Relaxed structures: LaGaO3

In LaGaO3, every La atom was replaced by Sc or Bi. Each began in the structure of LaGaO3, and the atoms and the lattice relaxed within its symmetry.

LaGaO3 (Pm-3m), unstable to distortion according to a learned potential, relaxed in optB88-vdW (SIESTA):
{"group": "Pm-3m", "cell": {"a": 3.921}, "sites": [["Ga", "1a", 0, 0, 0], ["La", "1b", 0.5, 0.5, 0.5], ["O", "3d", 0, 0, 0.5]]}

ScGaO3 (Pm-3m), unstable to distortion according to a learned potential, relaxed in PBEsol (VASP):
{"group": "Pm-3m", "cell": {"a": 3.742}, "sites": [["Ga", "1a", 0, 0, 0], ["O", "3d", 0, 0, 0.5], ["Sc", "1b", 0.5, 0.5, 0.5]]}

ScGaO3 (Pm-3m), unstable to distortion according to a learned potential, relaxed in PBE (Quantum ESPRESSO):
{"group": "Pm-3m", "cell": {"a": 3.78}, "sites": [["Ga", "1a", 0, 0, 0], ["O", "3d", 0, 0, 0.5], ["Sc", "1b", 0.5, 0.5, 0.5]]}

ScGaO3 (Pm-3m), unstable to distortion according to a learned potential, relaxed in r2SCAN (VASP):
{"group": "Pm-3m", "cell": {"a": 3.748}, "sites": [["Ga", "1a", 0, 0, 0], ["O", "3d", 0, 0, 0.5], ["Sc", "1b", 0.5, 0.5, 0.5]]}

ScGaO3 (Pm-3m), unstable to distortion according to a learned potential, relaxed in optB88-vdW (SIESTA):
{"group": "Pm-3m", "cell": {"a": 3.787}, "sites": [["Ga", "1a", 0, 0, 0], ["O", "3d", 0, 0, 0.5], ["Sc", "1b", 0.5, 0.5, 0.5]]}

BiGaO3 (Pm-3m), unstable to distortion according to a learned potential, relaxed in PBEsol (VASP):
{"group": "Pm-3m", "cell": {"a": 3.853}, "sites": [["Bi", "1b", 0.5, 0.5, 0.5], ["Ga", "1a", 0, 0, 0], ["O", "3d", 0, 0, 0.5]]}

BiGaO3 (Pm-3m), unstable to distortion according to a learned potential, relaxed in PBE (Quantum ESPRESSO):
{"group": "Pm-3m", "cell": {"a": 3.899}, "sites": [["Bi", "1b", 0.5, 0.5, 0.5], ["Ga", "1a", 0, 0, 0], ["O", "3d", 0, 0, 0.5]]}

BiGaO3 (Pm-3m), unstable to distortion according to a learned potential, relaxed in r2SCAN (VASP):
{"group": "Pm-3m", "cell": {"a": 3.861}, "sites": [["Bi", "1b", 0.5, 0.5, 0.5], ["Ga", "1a", 0, 0, 0], ["O", "3d", 0, 0, 0.5]]}

BiGaO3 (Pm-3m), unstable to distortion according to a learned potential, relaxed in optB88-vdW (SIESTA):
{"group": "Pm-3m", "cell": {"a": 3.914}, "sites": [["Bi", "1b", 0.5, 0.5, 0.5], ["Ga", "1a", 0, 0, 0], ["O", "3d", 0, 0, 0.5]]}
